Relaxed structures: Pb3SnSe2Te2

In Pb3SnSe2Te2, one Te atom in 8 (next to 4 Pb and 2 Sn) was replaced by As or Bi. All runs used one cell of 32 atoms, in which the atoms and the lattice relaxed.

Pb3SnSe2Te2 (P1), relaxed in PBEsol:
32
Lattice="-7.33 -6.5874 -0.0378 -6.059 2.2212 -7.5468 8.6471 -2.2215 -7.4635" pbc="T T T"
Sn 0.443 -2.213 -13.974
Se -1.411 -4.385 -13.162
Pb -3.37 -6.612 -12.244
Pb -3.382 -2.207 -12.246
Se -5.27 -4.369 -11.269
Se 2.072 -2.186 -11.23
Pb 0.053 -4.407 -10.526
Pb 0.041 -0.003 -10.528
Te -1.91 -6.583 -9.303
Te -9.263 -4.362 -9.345
Te -1.921 -2.179 -9.305
Pb -4.118 -4.395 -8.531
Pb 3.223 -2.212 -8.491
Pb -4.13 0.01 -8.533
Te -6.181 -2.177 -7.489
Te 1.172 -4.399 -7.447
Te 8.514 -2.216 -7.407
Te 1.161 0.006 -7.449
Sn -0.839 -6.618 -6.467
Sn -8.192 -4.396 -6.508
Sn -0.851 -2.213 -6.469
Se -2.705 -4.384 -5.656
Se -2.716 0.02 -5.658
Se 4.637 -2.201 -5.617
Pb -4.664 -6.612 -4.739
Pb -4.676 -2.207 -4.741
Se -6.564 -4.369 -3.764
Se 0.778 -2.186 -3.725
Pb -1.241 -4.407 -3.021
Pb -1.253 -0.002 -3.023
Te -3.215 -2.179 -1.8
Pb -5.412 -4.395 -1.026

As substituting for Te (next to 4 Pb and 2 Sn) in Pb3SnSe2Te2 (P1), 1 in 8, relaxed in PBEsol:
32
Lattice="-7.2931 -6.5358 -0.0084 -5.9859 2.1898 -7.4628 8.6445 -2.2164 -7.4694" pbc="T T T"
Sn 0.756 -2.044 -13.954
Se -1.351 -4.342 -13.114
Pb -3.28 -6.538 -12.312
Pb -3.232 -2.194 -12.154
Se -5.24 -4.361 -11.237
Se 2.069 -2.186 -11.217
Pb 0.103 -4.347 -10.465
Pb 0.109 -0.007 -10.438
Te -1.94 -6.564 -9.306
Te -9.192 -4.341 -9.239
Te -1.942 -2.15 -9.243
Pb -4.006 -4.379 -8.428
Pb 3.288 -2.222 -8.442
Pb -4.094 0.081 -8.355
Te 1.143 -4.393 -7.43
Te -6.136 -2.176 -7.428
As 8.51 -2.23 -7.428
Te 1.161 -0.014 -7.416
Sn -0.568 -6.782 -6.548
Sn -8.07 -4.369 -6.358
Sn -0.789 -2.191 -6.371
Se -2.703 -4.363 -5.642
Se 4.614 -2.189 -5.638
Se -2.675 0.011 -5.598
Pb -4.569 -6.536 -4.676
Pb -4.585 -2.212 -4.675
Se -6.575 -4.347 -3.73
Se 0.743 -2.173 -3.74
Pb -1.207 -4.385 -3.031
Pb -1.182 -0.044 -2.783
Te -3.265 -2.228 -1.754
Pb -5.439 -4.449 -0.895

Bi substituting for Te (next to 4 Pb and 2 Sn) in Pb3SnSe2Te2 (P1), 1 in 8, relaxed in PBEsol:
32
Lattice="-7.3285 -6.5949 -0.0235 -6.0118 2.189 -7.4912 8.6686 -2.2337 -7.4921" pbc="T T T"
Sn 0.605 -2.23 -13.925
Se -1.378 -4.44 -13.139
Pb -3.231 -6.62 -12.277
Pb -3.274 -2.24 -12.192
Se -5.279 -4.394 -11.247
Se 2.088 -2.238 -11.226
Pb 0.126 -4.403 -10.492
Pb 0.12 -0.038 -10.489
Te -1.946 -6.629 -9.312
Te -9.231 -4.412 -9.295
Te -1.916 -2.215 -9.299
Pb -4.048 -4.421 -8.483
Pb 3.279 -2.249 -8.463
Pb -4.061 0.003 -8.439
Bi 8.495 -2.233 -7.466
Te 1.146 -4.441 -7.449
Te -6.164 -2.215 -7.441
Te 1.163 -0.022 -7.446
Sn -0.747 -6.683 -6.48
Sn -8.102 -4.41 -6.436
Sn -0.767 -2.248 -6.422
Se -2.714 -4.41 -5.65
Se -2.721 -0.003 -5.674
Se 4.596 -2.207 -5.638
Pb -4.611 -6.619 -4.713
Pb -4.614 -2.245 -4.692
Se -6.584 -4.387 -3.755
Se 0.745 -2.201 -3.777
Pb -1.218 -4.408 -3.017
Pb -1.235 -0.004 -3.001
Te -3.223 -2.179 -1.773
Pb -5.374 -4.411 -0.978
